Tetragonal Y3Fe2Zn from first principles

This crystal was derived from Y3Co2Zn (P4/mmm) by replacing Co by Fe.

How was it computed?
Structure relaxed by r2SCAN in a DFT program. Relaxed separately: the hybrid HSE06 and PBEsol.

Computing times, on virtual CPUs of a shared AMD EPYC server
Method | k-points | One run
r2SCAN | 11×11×4 | 1.8 min on 1 CPU
PBEsol | 11×11×4 | 55 s on 1 CPU
HSE06 | 9×9×3 | 68 s on 8 CPUs
HISS | 9×9×3 | 62 s on 8 CPUs
PBEsol+DMFT (w2dynamics) | 12×12×4 | not given
One run is the wall time to compute the 6-atom cell from scratch, at fixed geometry with those k-points, plus any analysis of its bands, orbitals and charges, which differs between methods. DMFT's k-points and times are for primitive cells, which can have fewer atoms, and one run covers its bands and all the iterations of its loop.

r2SCAN tends to overstate a metal's moments. HSE06 tends to make a metal's bands too wide and its moments too large, so a GGA is often nearer to measurement. The density of states is a broadened average over interpolated bands, and can be 20% or more from the value at the Fermi level itself. Bulk Y3Fe2Zn was computed with parallel spins. At its relaxed geometry under PBEsol, one antiparallel start ends within 15 meV per magnetic atom, so the true order is left open. That test may not hold for r2SCAN, which finds much larger moments.

Where are the atoms?
The crystal is tetragonal (P4/mmm). Its primitive cell in POSCAR format:
Y3Fe2Zn
1.0
3.5987 0 0
0 3.5987 0
0 0 10.0787
Fe Zn Y
2 1 3
Direct
0.5 0.5 0.1387
0.5 0.5 0.8613
0.5 0.5 0.5
0 0 0
0 0 0.3231
0 0 0.6769

What does the calculation predict?
Formation energy (eV/atom): r2SCAN gives 0.021, PBEsol gives 0.026
Spin moment per atom (μB): r2SCAN gives 0.60, HSE06 gives 0.90, PBEsol gives 0.41
Volume per atom (Å³): r2SCAN gives 21.75, PBEsol gives 19.69
Bulk modulus (GPa): PBEsol gives 67
Density of states at E_F (states/eV per atom): r2SCAN gives 0.95, HSE06 gives 0.50, PBEsol gives 1.48

It has no band gap in r2SCAN, and the states at the Fermi level are mainly Y d and Fe d. It has none in HSE06 or HISS either. The machine-learned potential MACE-MPA-0 disagrees on the bulk modulus, giving 48 GPa. Dynamical mean-field theory (PBEsol+DMFT in w2dynamics; U = 6.6 eV and J = 0.82 eV on Fe d) describes the paramagnet at 600 K. Such results depend on U and J. The paramagnet is a metal whose quasiparticles are damped, so its mass enhancement is rough. It has a mass enhancement of 3.9 and unscreened d moments of up to 1.9 μB.

What is known of its stability?
At 0 K, r2SCAN finds no imaginary vibration at the zone centre. In r2SCAN it is unstable against its elements.